Relaxed structures: In2Ga3P4As

In In2Ga3P4As, every In atom was replaced by Al or Sb. Each began in the structure of In2Ga3P4As, and the atoms and the lattice relaxed within its symmetry.

In2Ga3P4As (R3m), relaxed in PBEsol (VASP):
{"group": "R3m", "cell": {"a": 3.992, "c": 49.299}, "sites": [["As", "3a", 0, 0, 0.6446], ["Ga", "3a", 0, 0, 0.1993], ["Ga", "3a", 0, 0, 0.5952], ["Ga", "3a", 0, 0, 0.8033], ["In", "3a", 0, 0, 0.4036], ["In", "3a", 0, 0, 0.9997], ["P", "3a", 0, 0, 0.0509], ["P", "3a", 0, 0, 0.2472], ["P", "3a", 0, 0, 0.4551], ["P", "3a", 0, 0, 0.8512]]}

Al2Ga3P4As (R3m), relaxed in r2SCAN (VASP):
{"group": "R3m", "cell": {"a": 3.889, "c": 47.632}, "sites": [["Al", "3a", 0, 0, 0.0014], ["Al", "3a", 0, 0, 0.4008], ["As", "3a", 0, 0, 0.6498], ["Ga", "3a", 0, 0, 0.1993], ["Ga", "3a", 0, 0, 0.5983], ["Ga", "3a", 0, 0, 0.8002], ["P", "3a", 0, 0, 0.0512], ["P", "3a", 0, 0, 0.2488], ["P", "3a", 0, 0, 0.4505], ["P", "3a", 0, 0, 0.8497]]}

Al2Ga3P4As (R3m), relaxed in PBEsol (VASP):
{"group": "R3m", "cell": {"a": 3.884, "c": 47.59}, "sites": [["Al", "3a", 0, 0, 0.599], ["Al", "3a", 0, 0, 0.9985], ["As", "3a", 0, 0, 0.3505], ["Ga", "3a", 0, 0, 0.1997], ["Ga", "3a", 0, 0, 0.4019], ["Ga", "3a", 0, 0, 0.8008], ["P", "3a", 0, 0, 0.1503], ["P", "3a", 0, 0, 0.5493], ["P", "3a", 0, 0, 0.7513], ["P", "3a", 0, 0, 0.9487]]}

Sb2Ga3P4As (R3m), unstable to distortion according to a learned potential, relaxed in PBEsol (VASP):
{"group": "R3m", "cell": {"a": 3.84, "c": 55.314}, "sites": [["As", "3a", 0, 0, 0.3646], ["Ga", "3a", 0, 0, 0.1904], ["Ga", "3a", 0, 0, 0.4103], ["Ga", "3a", 0, 0, 0.8003], ["P", "3a", 0, 0, 0.1475], ["P", "3a", 0, 0, 0.5375], ["P", "3a", 0, 0, 0.7573], ["P", "3a", 0, 0, 0.9488], ["Sb", "3a", 0, 0, 0.0035], ["Sb", "3a", 0, 0, 0.5899]]}
